Relaxed structures: Sc4PdCu2Ga

Films of Sc4PdCu2Ga with (10-10) faces were cut to different thicknesses. Each has the bulk's composition, and bare surfaces. Indices refer to the conventional cell of the ordered crystal (R-3m). On the cubic axes of the simpler crystal in which Ga and Pd aren't told apart, (10-10) is of the type {211}. The in-plane lattice was held at the bulk's, and all atoms relaxed.

Sc4PdCu2Ga (R-3m), relaxed in r2SCAN+rVV10:
{"group": "R-3m", "cell": {"a": 4.619, "c": 22.684}, "sites": [["Cu", "6c", 0, 0, 0.2471], ["Ga", "3b", 0, 0, 0.5], ["Pd", "3a", 0, 0, 0], ["Sc", "6c", 0, 0, 0.1234], ["Sc", "6c", 0, 0, 0.3737]]}

The (10-10) surface of Sc4PdCu2Ga (R-3m), 4.0 Å film, relaxed in r2SCAN:
24
Lattice="22.7731 0 0 0 4.6353 0 0 0 15.6532" pbc="T T F"
Sc 1.068 2.318 6.431
Sc 6.872 2.318 6.428
Sc 12.433 2.318 6.546
Sc 18.085 2.318 6.474
Ga 3.859 2.318 6.595
Cu 20.817 2.318 6.818
Pd 15.165 2.318 6.913
Cu 9.524 2.318 6.974
Cu 2.064 0 7.639
Pd 7.591 0 7.827
Sc 10.377 0 7.797
Sc 16.086 0 7.823
Ga 18.978 0 7.827
Sc 21.869 0 7.83
Sc 4.805 0 7.856
Cu 13.119 0 8.015
Pd 0.017 2.318 8.74
Cu 5.658 2.318 8.68
Cu 17.138 2.318 8.835
Sc 2.749 2.318 9.107
Ga 11.323 2.318 9.058
Sc 8.31 2.318 9.225
Sc 14.114 2.318 9.223
Sc 19.87 2.318 9.179

The (10-10) surface of Sc4PdCu2Ga (R-3m), 4.0 Å film, relaxed in PBEsol:
24
Lattice="22.5807 0 0 0 4.5955 0 0 0 15.6532" pbc="T T F"
Sc 1.022 2.298 6.436
Sc 6.807 2.298 6.432
Sc 17.928 2.298 6.464
Ga 3.803 2.298 6.604
Sc 12.347 2.298 6.56
Cu 20.624 2.298 6.838
Pd 15.041 2.298 6.909
Cu 9.44 2.298 6.981
Cu 2.043 0 7.611
Sc 4.764 0 7.842
Pd 7.527 0 7.827
Sc 10.29 0 7.811
Sc 15.959 0 7.812
Ga 18.817 0 7.827
Sc 21.675 0 7.842
Cu 13.011 0 8.042
Pd 0.012 2.298 8.744
Cu 5.613 2.298 8.672
Cu 17.01 2.298 8.816
Ga 11.25 2.298 9.05
Sc 2.706 2.298 9.093
Sc 8.247 2.298 9.221
Sc 14.032 2.298 9.218
Sc 19.706 2.298 9.189

The (10-10) surface of Sc4PdCu2Ga (R-3m), 5.3 Å film, relaxed in r2SCAN:
32
Lattice="22.7731 0 0 0 4.6353 0 0 0 16.9798" pbc="T T F"
Ga 3.999 2.318 6.532
Sc 18.047 2.318 6.528
Sc 1.231 2.318 6.558
Sc 6.862 2.318 6.568
Sc 12.416 2.318 6.618
Pd 15.179 2.318 6.816
Cu 20.84 2.318 6.809
Cu 9.597 2.318 6.862
Ga 19.017 0 7.641
Sc 4.704 0 7.712
Sc 10.4 0 7.748
Sc 16.076 0 7.709
Sc 21.843 0 7.687
Cu 13.177 0 7.9
Cu 1.844 0 8.032
Pd 7.465 0 8.049
Pd 0.126 2.318 8.931
Cu 5.747 2.318 8.948
Cu 17.187 2.318 9.08
Sc 19.964 2.318 9.232
Sc 2.887 2.318 9.268
Sc 8.521 2.318 9.293
Ga 11.347 2.318 9.339
Sc 14.288 2.318 9.271
Cu 20.767 0 10.118
Cu 9.524 0 10.171
Pd 15.185 0 10.163
Sc 0.729 0 10.412
Ga 3.592 0 10.448
Sc 6.361 0 10.421
Sc 17.948 0 10.362
Sc 12.317 0 10.452

The (10-10) surface of Sc4PdCu2Ga (R-3m), 5.3 Å film, relaxed in PBEsol:
32
Lattice="22.5807 0 0 0 4.5955 0 0 0 16.9798" pbc="T T F"
Sc 17.88 2.298 6.513
Sc 1.159 2.298 6.562
Ga 3.914 2.298 6.561
Sc 6.786 2.298 6.595
Sc 12.321 2.298 6.637
Pd 15.048 2.298 6.83
Cu 20.644 2.298 6.82
Cu 9.503 2.298 6.882
Ga 18.853 0 7.643
Sc 4.696 0 7.729
Sc 15.949 0 7.707
Sc 21.658 0 7.693
Sc 10.332 0 7.763
Cu 13.083 0 7.931
Cu 1.859 0 7.994
Pd 7.428 0 8.036
Pd 0.099 2.298 8.944
Cu 5.668 2.298 8.986
Cu 17.025 2.298 9.049
Sc 19.775 2.298 9.216
Sc 2.831 2.298 9.251
Sc 8.449 2.298 9.287
Ga 11.255 2.298 9.336
Sc 14.158 2.298 9.273
Pd 15.059 0 10.149
Cu 20.604 0 10.097
Cu 9.463 0 10.16
Sc 17.787 0 10.342
Sc 0.741 0 10.385
Ga 3.613 0 10.418
Sc 6.368 0 10.418
Sc 12.227 0 10.466

The (10-10) surface of Sc4PdCu2Ga (R-3m), 6.6 Å film, relaxed in r2SCAN:
40
Lattice="22.7731 0 0 0 4.6353 0 0 0 18.3063" pbc="T T F"
Sc 12.401 2.318 6.544
Sc 17.999 2.318 6.479
Sc 1.089 2.318 6.599
Ga 3.899 2.318 6.617
Sc 6.759 2.318 6.552
Pd 15.216 2.318 6.741
Cu 9.567 2.318 6.78
Cu 20.888 2.318 6.756
Ga 19.079 0 7.471
Sc 10.384 0 7.749
Cu 1.947 0 7.845
Sc 16.144 0 7.752
Sc 21.874 0 7.816
Sc 4.753 0 7.879
Pd 7.523 0 7.944
Cu 13.151 0 7.917
Cu 5.692 2.318 9.022
Sc 14.265 2.318 9.125
Sc 19.888 2.318 9.086
Pd 0 2.318 9.153
Sc 2.886 2.318 9.22
Sc 8.508 2.318 9.181
Ga 11.387 2.318 9.153
Cu 17.081 2.318 9.284
Cu 9.622 0 10.389
Pd 15.25 0 10.362
Sc 18.02 0 10.427
Sc 0.899 0 10.491
Cu 20.827 0 10.461
Sc 6.629 0 10.554
Sc 12.389 0 10.557
Ga 3.695 0 10.835
Cu 13.206 2.318 11.527
Cu 1.886 2.318 11.55
Pd 7.557 2.318 11.566
Ga 18.874 2.318 11.689
Sc 21.684 2.318 11.707
Sc 4.774 2.318 11.827
Sc 10.372 2.318 11.763
Sc 16.014 2.318 11.755

The (10-10) surface of Sc4PdCu2Ga (R-3m), 6.6 Å film, relaxed in PBEsol:
40
Lattice="22.5807 0 0 0 4.5955 0 0 0 18.3063" pbc="T T F"
Sc 17.85 2.298 6.509
Sc 1.042 2.298 6.605
Ga 3.847 2.298 6.602
Sc 6.703 2.298 6.559
Sc 12.315 2.298 6.565
Cu 9.494 2.298 6.783
Pd 15.095 2.298 6.78
Cu 20.693 2.298 6.794
Ga 18.904 0 7.539
Cu 1.945 0 7.836
Sc 10.312 0 7.752
Sc 16.01 0 7.783
Sc 21.68 0 7.837
Sc 4.722 0 7.856
Pd 7.469 0 7.932
Cu 13.05 0 7.945
Cu 5.633 2.298 9.027
Sc 14.138 2.298 9.144
Sc 19.727 2.298 9.119
Pd 0 2.298 9.153
Sc 2.853 2.298 9.187
Sc 8.442 2.298 9.163
Ga 11.29 2.298 9.153
Cu 16.948 2.298 9.279
Cu 9.53 0 10.362
Pd 15.111 0 10.374
Sc 0.901 0 10.469
Sc 6.571 0 10.524
Sc 17.858 0 10.45
Cu 20.636 0 10.47
Sc 12.269 0 10.555
Ga 3.677 0 10.767
Cu 1.888 2.298 11.512
Pd 7.486 2.298 11.527
Cu 13.086 2.298 11.523
Sc 10.266 2.298 11.741
Sc 15.878 2.298 11.747
Ga 18.734 2.298 11.705
Sc 21.539 2.298 11.701
Sc 4.731 2.298 11.797

The (10-10) surface of Sc4PdCu2Ga (R-3m), 6.6 Å film, relaxed in r2SCAN+rVV10:
40
Lattice="22.6861 0 0 0 4.619 0 0 0 18.3063" pbc="T T F"
Sc 6.74 2.309 6.547
Sc 12.356 2.309 6.539
Sc 17.936 2.309 6.474
Sc 1.078 2.309 6.588
Ga 3.881 2.309 6.619
Pd 15.158 2.309 6.745
Cu 9.53 2.309 6.784
Cu 20.805 2.309 6.763
Ga 19.005 0 7.488
Sc 10.347 0 7.747
Cu 1.944 0 7.845
Sc 16.082 0 7.753
Sc 21.792 0 7.817
Sc 4.739 0 7.879
Pd 7.5 0 7.946
Cu 13.106 0 7.926
Cu 5.676 2.309 9.024
Sc 14.208 2.309 9.126
Sc 19.815 2.309 9.092
Pd 0 2.309 9.153
Sc 2.871 2.309 9.214
Sc 8.478 2.309 9.181
Ga 11.343 2.309 9.153
Cu 17.01 2.309 9.282
Cu 9.581 0 10.381
Pd 15.186 0 10.36
Sc 17.947 0 10.427
Sc 0.894 0 10.49
Cu 20.742 0 10.461
Sc 6.604 0 10.553
Sc 12.339 0 10.559
Ga 3.681 0 10.819
Cu 1.881 2.309 11.543
Cu 13.156 2.309 11.522
Pd 7.528 2.309 11.561
Ga 18.805 2.309 11.688
Sc 21.608 2.309 11.718
Sc 4.75 2.309 11.833
Sc 10.33 2.309 11.767
Sc 15.947 2.309 11.76
